Magnetic moments of MgCo4O5 (P3m1)

The starting structure is that of MgZn4O5 (P3m1), with Zn replaced by Co.

VASP relaxed the atoms and the lattice in PBE+U, with PBE PAW potentials (O, Mg, Co), a 520 eV cutoff, Gaussian smearing of 0.05 eV, U = 3.32 eV on Co d and 8×8×1 k-points along the computed cell's own vectors. r2SCAN was run once at that geometry, with no U, from the same starting spins. The spins are collinear and spin–orbit coupling is left out, so no moment has an orbital part. An atom's moment is the part within a sphere round it, so the atoms' moments needn't add up to the cell's. In a test, such moments on V to Ni lay typically 0.2 to 0.4 μB from measured ordered moments. In a test, a search of spin orders like the one below ended with antiparallel spins for three in four known antiferromagnets, and with parallel ones for seven in eight ferromagnets.

Computing times, on virtual CPUs of a shared Intel Xeon server
Method | k-points | Work | Runs | Total CPU time
PBE+U (VASP) | 8×8×1 | 1 cell of 20 atoms, relaxed | 8 | 4 h
r2SCAN (VASP) | 8×8×1 | 1 cell of 20 atoms, fixed geometry | 1 | 2.7 h
A total includes any relaxation, mostly from another method's geometry, and further runs for band edges, spin states, other properties or references, whose cells and meshes can differ.

The PBE+U formation energy is against the pure elements, each relaxed by the same method but with no U on Co. It includes the fitted corrections of Wang et al. (2021) that the Materials Project uses: −0.687 eV for each O and −1.638 eV for each Co. In a test on known compounds, such values lay typically 0.05 eV per atom from measured enthalpies, and over 0.18 in one case of ten. It doesn't show whether the crystal is stable against other compounds.

The crystal is trigonal (P3m1). Its 20-atom cell in JSON:
{"lattice_angstrom": [[3.2849, 0.0, 0.0], [-1.6424, 2.8448, 0.0], [0.0, 0.0, 26.1778]], "species": ["O", "O", "O", "O", "O", "O", "O", "O", "O", "O", "Mg", "Mg", "Co", "Co", "Co", "Co", "Co", "Co", "Co", "Co"], "fractional": [[0.0, 0.0, 0.9002], [0.0, 0.0, 0.6999], [0.0, 0.0, 0.4997], [0.0, 0.0, 0.2992], [0.0, 0.0, 0.0996], [0.3333, 0.6667, 0.8001], [0.3333, 0.6667, 0.5998], [0.3333, 0.6667, 0.3995], [0.3333, 0.6667, 0.2008], [0.3333, 0.6667, 0.0012], [0.3333, 0.6667, 0.2766], [0.3333, 0.6667, 0.077], [0.0, 0.0, 0.9759], [0.0, 0.0, 0.7756], [0.0, 0.0, 0.5754], [0.0, 0.0, 0.3752], [0.0, 0.0, 0.1756], [0.3333, 0.6667, 0.8758], [0.3333, 0.6667, 0.6755], [0.3333, 0.6667, 0.4752]]}

Spin moments in μB, in the same order of atoms:
PBE+U: −0.08 −0.09 −0.09 0.04 −0.04 0.09 0.09 0.09 −0.13 0.12 0.00 0.00 2.68 2.66 2.66 2.67 −2.69 −2.66 −2.66 −2.66
r2SCAN: −0.12 −0.12 −0.12 0.05 −0.06 0.12 0.12 0.13 −0.18 0.17 0.00 0.00 2.60 2.57 2.57 2.60 −2.63 −2.57 −2.57 −2.57

Net spin moment of the 20-atom cell: PBE+U gives 0.00 μB, r2SCAN gives 0.00 μB
Formation energy: PBE+U gives −1.624 eV/atom
Volume: PBE+U gives 12.23 Å³ per atom

In PBE+U the state given has antiparallel spins that cancel, and a gap at the computed k-points. Its spins started with sizes of 4 μB on Co. The crystal was first relaxed from a start with parallel spins, and two other patterns of signs were then tried at that geometry. The lower lay 21 meV per atom of Co below the first state, so it was relaxed in its turn and is the one given. The first had parallel spins, with a net moment of 24.00 μB for this cell. An order that wasn't tried may lie lower. The relaxation kept the symmetry of the atoms and their starting spins. Any distortions of under 0.02 Å were then averaged out.